Relaxed structures: CaPdIn2

The outermost plane of In on both faces of a (001) film of CaPdIn2 was replaced by Al, Cd or Sn. The film has 8 atoms in its cell. They relaxed, at the in-plane lattice that an earlier step gave it.

A (001) film of CaPdIn2, about 8 Å thick, relaxed in PBEsol (our DFT code):
8
Lattice="5.6171 0.0001 0 -1.7483 4.0723 0 0 0 19.9321" pbc="T T F"
In 0.455 2.607 6.6
Ca 3.206 3.788 7.935
Pd 2.019 0.867 7.989
In 0.496 2.624 9.643
In 3.372 1.448 10.289
Pd 1.85 3.206 11.943
Ca 0.662 0.284 11.997
In 3.414 1.466 13.332

A (001) film of CaPdIn2, about 8 Å thick, relaxed in r2SCAN (VASP):
8
Lattice="5.6171 0.0001 0 -1.7483 4.0723 0 0 0 19.9321" pbc="T T F"
In 0.512 2.631 6.521
Pd 2.075 0.891 7.93
Ca 3.254 3.808 7.866
In 0.516 2.633 9.617
In 3.353 1.439 10.315
Pd 1.794 3.182 12.002
Ca 0.615 0.264 12.066
In 3.356 1.441 13.411

A (001) film of CaPdIn2, about 8 Å thick, with Al for the outermost In, relaxed in PBEsol (our DFT code):
8
Lattice="5.6171 0.0001 0 -1.7483 4.0723 0 0 0 19.7621" pbc="T T F"
Al 0.549 2.647 6.82
Pd 1.984 0.852 7.829
Ca 3.24 3.802 7.811
In 0.53 2.639 9.63
In 3.338 1.433 10.132
Pd 1.885 3.221 11.933
Ca 0.629 0.27 11.951
Al 3.32 1.425 12.942

A (001) film of CaPdIn2, about 8 Å thick, with Al for the outermost In, relaxed in r2SCAN (VASP):
8
Lattice="5.6171 0.0001 0 -1.7483 4.0723 0 0 0 19.7621" pbc="T T F"
Al 0.641 2.687 6.758
Pd 2.06 0.884 7.765
Ca 3.313 3.834 7.756
In 0.552 2.648 9.591
In 3.317 1.424 10.171
Ca 0.556 0.239 12.006
Pd 1.809 3.188 11.997
Al 3.228 1.386 13.004

A (001) film of CaPdIn2, about 8 Å thick, with Cd for the outermost In, relaxed in PBEsol (our DFT code):
8
Lattice="5.6171 0.0001 0 -1.7483 4.0723 0 0 0 19.7621" pbc="T T F"
Cd 0.471 2.614 6.458
Ca 3.198 3.784 7.826
Pd 2.023 0.869 7.919
In 0.498 2.625 9.526
In 3.371 1.447 10.236
Pd 1.845 3.204 11.843
Ca 0.671 0.288 11.936
Cd 3.398 1.459 13.304

A (001) film of CaPdIn2, about 8 Å thick, with Cd for the outermost In, relaxed in r2SCAN (VASP):
8
Lattice="5.6171 0.0001 0 -1.7483 4.0723 0 0 0 19.7621" pbc="T T F"
Cd 0.498 2.625 6.379
Ca 3.217 3.793 7.777
Pd 2.049 0.88 7.882
In 0.507 2.629 9.513
In 3.361 1.443 10.249
Pd 1.82 3.193 11.88
Ca 0.651 0.28 11.985
Cd 3.371 1.447 13.383

A (001) film of CaPdIn2, about 8 Å thick, with Sn for the outermost In, relaxed in PBEsol (our DFT code):
8
Lattice="5.6171 0.0001 0 -1.7483 4.0723 0 0 0 19.7621" pbc="T T F"
Sn 0.634 2.684 6.56
Ca 3.337 3.844 7.789
Pd 2.146 0.921 7.873
In 0.499 2.626 9.528
In 3.37 1.447 10.234
Pd 1.723 3.151 11.889
Ca 0.532 0.228 11.973
Sn 3.235 1.389 13.202

A (001) film of CaPdIn2, about 8 Å thick, with Sn for the outermost In, relaxed in r2SCAN (VASP):
8
Lattice="5.6171 0.0001 0 -1.7483 4.0723 0 0 0 19.7621" pbc="T T F"
Sn 0.643 2.687 6.514
Ca 3.35 3.85 7.695
Pd 2.162 0.928 7.857
In 0.506 2.629 9.505
In 3.363 1.444 10.257
Pd 1.707 3.144 11.905
Ca 0.519 0.223 12.067
Sn 3.226 1.385 13.248
